Relaxed structures: MoSTe

In MoSTe, every Mo atom was replaced by W or Re. Each began in the structure of MoSTe, and the atoms and the lattice relaxed within its symmetry.

WSTe (R3m), relaxed in LDA (SIESTA):
{"group": "R3m", "cell": {"a": 3.323, "c": 19.163}, "sites": [["S", "3a", 0, 0, 0.5824], ["Te", "3a", 0, 0, 0.7593], ["W", "3a", 0, 0, 0.9922]]}

ReSTe (R3m), relaxed in r2SCAN+rVV10 (our DFT code):
{"group": "R3m", "cell": {"a": 3.274, "c": 20.345}, "sites": [["Re", "3a", 0, 0, 0.9901], ["S", "3a", 0, 0, 0.5876], ["Te", "3a", 0, 0, 0.7562]]}
